Relaxed structures: WMo3Ge5Si3

One point defect at a time was put into WMo3Ge5Si3: Ge-on-Si antisite (next to 1 Ge, 1 Mo, 4 Si and 4 W); Si-on-Mo antisite (next to 9 Ge and 1 Si); W vacancy. The perfect cell has 48 atoms. Its lattice was held, and the atoms relaxed.

WMo3Ge5Si3 (P4mm), relaxed in r2SCAN:
{"group": "P4mm", "cell": {"a": 3.276, "c": 16.123}, "sites": [["Ge", "1a", 0, 0, 0.3273], ["Ge", "1a", 0, 0, 0.8305], ["Ge", "1b", 0.5, 0.5, 0.419], ["Ge", "1b", 0.5, 0.5, 0.5838], ["Ge", "1b", 0.5, 0.5, 0.9229], ["Mo", "1a", 0, 0, 0.0046], ["Mo", "1a", 0, 0, 0.5011], ["Mo", "1b", 0.5, 0.5, 0.7482], ["Si", "1a", 0, 0, 0.1647], ["Si", "1a", 0, 0, 0.6691], ["Si", "1b", 0.5, 0.5, 0.0845], ["W", "1b", 0.5, 0.5, 0.2443]]}

WMo3Ge5Si3 (P4mm), relaxed in PBEsol:
{"group": "P4mm", "cell": {"a": 3.259, "c": 16.122}, "sites": [["Ge", "1a", 0, 0, 0.328], ["Ge", "1a", 0, 0, 0.8307], ["Ge", "1b", 0.5, 0.5, 0.4189], ["Ge", "1b", 0.5, 0.5, 0.584], ["Ge", "1b", 0.5, 0.5, 0.9223], ["Mo", "1a", 0, 0, 0.0044], ["Mo", "1a", 0, 0, 0.5011], ["Mo", "1b", 0.5, 0.5, 0.7483], ["Si", "1a", 0, 0, 0.1645], ["Si", "1a", 0, 0, 0.6691], ["Si", "1b", 0.5, 0.5, 0.0843], ["W", "1b", 0.5, 0.5, 0.2444]]}

A neutral Ge-on-Si antisite (next to 1 Ge, 1 Mo, 4 Si and 4 W) in WMo3Ge5Si3 (P4mm), 48-atom cell, relaxed in r2SCAN:
{"group": "I4mm", "cell": {"a": 6.552, "c": 32.246}, "sites": [["Ge", "2a", 0, 0, 0.0849], ["Ge", "2a", 0, 0, 0.3357], ["Ge", "2a", 0, 0, 0.418], ["Ge", "2a", 0, 0, 0.5849], ["Ge", "2a", 0, 0, 0.8358], ["Ge", "4b", 0, 0.5, 0.0849], ["Ge", "4b", 0, 0.5, 0.3361], ["Ge", "8c", 0.2495, 0.2495, 0.5389], ["Ge", "8c", 0.2498, 0.2498, 0.7904], ["Ge", "8c", 0.25, 0.25, 0.708], ["Mo", "2a", 0, 0, 0.2494], ["Mo", "2a", 0, 0, 0.4987], ["Mo", "2a", 0, 0, 0.7493], ["Mo", "2a", 0, 0, 0.998], ["Mo", "4b", 0, 0.5, 0.2493], ["Mo", "4b", 0, 0.5, 0.4977], ["Mo", "8c", 0.2499, 0.2499, 0.1259], ["Si", "2a", 0, 0, 0.1655], ["Si", "2a", 0, 0, 0.6655], ["Si", "2a", 0, 0, 0.9173], ["Si", "4b", 0, 0.5, 0.1655], ["Si", "4b", 0, 0.5, 0.4174], ["Si", "8c", 0.2469, 0.2469, 0.9581], ["W", "8c", 0.2482, 0.2482, 0.8775]]}

A neutral Ge-on-Si antisite (next to 1 Ge, 1 Mo, 4 Si and 4 W) in WMo3Ge5Si3 (P4mm), 48-atom cell, relaxed in PBEsol:
{"group": "I4mm", "cell": {"a": 6.517, "c": 32.243}, "sites": [["Ge", "2a", 0, 0, 0.0847], ["Ge", "2a", 0, 0, 0.3354], ["Ge", "2a", 0, 0, 0.4181], ["Ge", "2a", 0, 0, 0.5848], ["Ge", "2a", 0, 0, 0.8355], ["Ge", "4b", 0, 0.5, 0.0847], ["Ge", "4b", 0, 0.5, 0.3358], ["Ge", "8c", 0.2496, 0.2496, 0.5391], ["Ge", "8c", 0.2498, 0.2498, 0.7904], ["Ge", "8c", 0.25, 0.25, 0.7079], ["Mo", "2a", 0, 0, 0.2494], ["Mo", "2a", 0, 0, 0.4988], ["Mo", "2a", 0, 0, 0.7493], ["Mo", "2a", 0, 0, 0.9981], ["Mo", "4b", 0, 0.5, 0.2493], ["Mo", "4b", 0, 0.5, 0.4978], ["Mo", "8c", 0.2499, 0.2499, 0.1259], ["Si", "2a", 0, 0, 0.1655], ["Si", "2a", 0, 0, 0.6655], ["Si", "2a", 0, 0, 0.9175], ["Si", "4b", 0, 0.5, 0.1655], ["Si", "4b", 0, 0.5, 0.4176], ["Si", "8c", 0.2471, 0.2471, 0.9582], ["W", "8c", 0.2481, 0.2481, 0.8774]]}

A neutral Si-on-Mo antisite (next to 9 Ge and 1 Si) in WMo3Ge5Si3 (P4mm), 48-atom cell, relaxed in r2SCAN:
{"group": "I4mm", "cell": {"a": 6.552, "c": 32.246}, "sites": [["Ge", "2a", 0, 0, 0.0838], ["Ge", "2a", 0, 0, 0.3382], ["Ge", "2a", 0, 0, 0.5837], ["Ge", "2a", 0, 0, 0.8368], ["Ge", "4b", 0, 0.5, 0.0844], ["Ge", "4b", 0, 0.5, 0.3376], ["Ge", "8c", 0.2417, 0.2417, 0.7073], ["Ge", "8c", 0.2492, 0.2492, 0.2915], ["Ge", "8c", 0.2496, 0.2496, 0.5386], ["Mo", "2a", 0, 0, 0.4978], ["Mo", "2a", 0, 0, 0.7495], ["Mo", "2a", 0, 0, 0.9983], ["Mo", "4b", 0, 0.5, 0.2496], ["Mo", "4b", 0, 0.5, 0.4982], ["Mo", "8c", 0.2492, 0.2492, 0.6257], ["Si", "2a", 0, 0, 0.1624], ["Si", "2a", 0, 0, 0.241], ["Si", "2a", 0, 0, 0.4182], ["Si", "2a", 0, 0, 0.6641], ["Si", "2a", 0, 0, 0.9187], ["Si", "4b", 0, 0.5, 0.1653], ["Si", "4b", 0, 0.5, 0.4185], ["Si", "8c", 0.2495, 0.2495, 0.9582], ["W", "8c", 0.2487, 0.2487, 0.8788]]}

A neutral Si-on-Mo antisite (next to 9 Ge and 1 Si) in WMo3Ge5Si3 (P4mm), 48-atom cell, relaxed in PBEsol:
{"group": "I4mm", "cell": {"a": 6.517, "c": 32.243}, "sites": [["Ge", "2a", 0, 0, 0.0838], ["Ge", "2a", 0, 0, 0.3378], ["Ge", "2a", 0, 0, 0.5836], ["Ge", "2a", 0, 0, 0.8366], ["Ge", "4b", 0, 0.5, 0.0842], ["Ge", "4b", 0, 0.5, 0.3372], ["Ge", "8c", 0.2424, 0.2424, 0.7072], ["Ge", "8c", 0.2497, 0.2497, 0.5389], ["Ge", "8c", 0.25, 0.25, 0.7915], ["Mo", "2a", 0, 0, 0.4978], ["Mo", "2a", 0, 0, 0.7496], ["Mo", "2a", 0, 0, 0.9984], ["Mo", "4b", 0, 0.5, 0.2495], ["Mo", "4b", 0, 0.5, 0.4982], ["Mo", "8c", 0.2492, 0.2492, 0.6256], ["Si", "2a", 0, 0, 0.1628], ["Si", "2a", 0, 0, 0.2429], ["Si", "2a", 0, 0, 0.4182], ["Si", "2a", 0, 0, 0.6641], ["Si", "2a", 0, 0, 0.9188], ["Si", "4b", 0, 0.5, 0.1652], ["Si", "4b", 0, 0.5, 0.4185], ["Si", "8c", 0.2496, 0.2496, 0.9582], ["W", "8c", 0.2487, 0.2487, 0.8787]]}

A neutral W vacancy in WMo3Ge5Si3 (P4mm), 48-atom cell, relaxed in r2SCAN:
{"group": "I4mm", "cell": {"a": 6.552, "c": 32.246}, "sites": [["Ge", "2a", 0, 0, 0.0421], ["Ge", "2a", 0, 0, 0.2885], ["Ge", "2a", 0, 0, 0.4584], ["Ge", "2a", 0, 0, 0.5405], ["Ge", "2a", 0, 0, 0.788], ["Ge", "2a", 0, 0, 0.9581], ["Ge", "4b", 0, 0.5, 0.0406], ["Ge", "4b", 0, 0.5, 0.2887], ["Ge", "4b", 0, 0.5, 0.4578], ["Ge", "8c", 0.2429, 0.2429, 0.5876], ["Ge", "8c", 0.2498, 0.2498, 0.3347], ["Mo", "2a", 0, 0, 0.3762], ["Mo", "2a", 0, 0, 0.8754], ["Mo", "4b", 0, 0.5, 0.3756], ["Mo", "8c", 0.2495, 0.2495, 0.9991], ["Mo", "8c", 0.2498, 0.2498, 0.7476], ["Si", "2a", 0, 0, 0.2073], ["Si", "2a", 0, 0, 0.7073], ["Si", "4b", 0, 0.5, 0.2074], ["Si", "8c", 0.2495, 0.2495, 0.9155], ["Si", "8c", 0.2497, 0.2497, 0.1672], ["W", "2a", 0, 0, 0.1278], ["W", "4b", 0, 0.5, 0.1278]]}

A neutral W vacancy in WMo3Ge5Si3 (P4mm), 48-atom cell, relaxed in PBEsol:
{"group": "I4mm", "cell": {"a": 6.517, "c": 32.243}, "sites": [["Ge", "2a", 0, 0, 0.0422], ["Ge", "2a", 0, 0, 0.2888], ["Ge", "2a", 0, 0, 0.4583], ["Ge", "2a", 0, 0, 0.5403], ["Ge", "2a", 0, 0, 0.7882], ["Ge", "2a", 0, 0, 0.958], ["Ge", "4b", 0, 0.5, 0.0407], ["Ge", "4b", 0, 0.5, 0.2889], ["Ge", "4b", 0, 0.5, 0.4578], ["Ge", "8c", 0.2421, 0.2421, 0.5874], ["Ge", "8c", 0.2497, 0.2497, 0.3345], ["Mo", "2a", 0, 0, 0.3762], ["Mo", "2a", 0, 0, 0.8754], ["Mo", "4b", 0, 0.5, 0.3756], ["Mo", "8c", 0.2493, 0.2493, 0.999], ["Mo", "8c", 0.25, 0.25, 0.7477], ["Si", "2a", 0, 0, 0.2073], ["Si", "2a", 0, 0, 0.7073], ["Si", "4b", 0, 0.5, 0.2076], ["Si", "8c", 0.2487, 0.2487, 0.6672], ["Si", "8c", 0.2495, 0.2495, 0.9155], ["W", "2a", 0, 0, 0.1278], ["W", "4b", 0, 0.5, 0.1278]]}
